TiCuAl4 (Cmmm)

The starting structure is that of Al2Cu (I4/mcm), with 1/2 of the Cu replaced by Ti in one ordered arrangement.

Method
We optimised the atoms and lattice with plane-wave r2SCAN in our DFT code, keeping the symmetry. For comparison we relaxed it with the hybrid HSE06 (our DFT code).

Computing times, on virtual CPUs of a shared AMD EPYC server
Method | k-points | One run
r2SCAN (our DFT code) | 7×7×9 | 31 s on 1 CPU
r2SCAN+D3(BJ)-ATM (our DFT code) | 7×7×9 | 60 s on 1 CPU
HSE06 (our DFT code) | 6×6×7 | 45 s on 2 CPUs
One run is the wall time to compute the 6-atom cell from scratch, at fixed geometry with those k-points, plus any analysis of its bands, orbitals and charges, which differs between methods.

The plasma energy is the unscreened one, from the bands' slopes on the Fermi surface, which was sampled on a fine grid of its own, and not on the k-mesh. It is not the plasmon's energy, which is shifted by transitions between bands. Among metals that have been measured, Drude fits to optical data mostly come within 10% of such values for simple and noble metals. They are up to about 40% lower for transition metals and their compounds, and lower still for strongly correlated ones. The mean over directions is a root mean square. The product ρλ of resistivity and mean free path follows from the Fermi surface alone, which was sampled on a fine grid of its own, and not on the k-mesh. It assumes one mean free path λ for all electrons, and gives neither ρ nor λ by itself. The smaller it is, the less resistivity a thin film's or wire's surfaces add. As a guide to real films it is rough: among metals that have been measured, fits to resistivity against thickness match it for some, and are larger for most, at times tenfold. The mean over directions is a harmonic one. HSE06 tends to make a metal's bands too wide and its moments too large, so a GGA is often nearer to measurement.

Structure
Orthorhombic, Cmmm (No. 65), with a = 5.860 Å, b = 8.870 Å, c = 4.158 Å
Al 4g (0.269, 0, 0), 4f (1/4, 1/4, 1/2)
Ti 2d (0, 0, 1/2)
Cu 2c (0, 1/2, 1/2)

Properties
Property | r2SCAN | HSE06
Formation energy (eV/atom) | −0.029 | −0.042
Volume per atom (Å³) | 18.01 | 18.11
Drude plasma energy (mean over directions), in eV | 4.67 | n/a
Resistivity times mean free path, ρλ (mean over directions), in 10⁻¹⁶ Ω m² | 14.6 | n/a

It has no band gap in r2SCAN. It has none in HSE06 either. The force field EAM disagrees on the volume per atom, giving 19.88 Å³.

Stability
At 0 K, PBEsol in our DFT code finds an imaginary vibration in a supercell of 72 atoms, which may only come from too few k-points, though BEEF-vdW in the program VASP finds no imaginary vibration at the zone centre.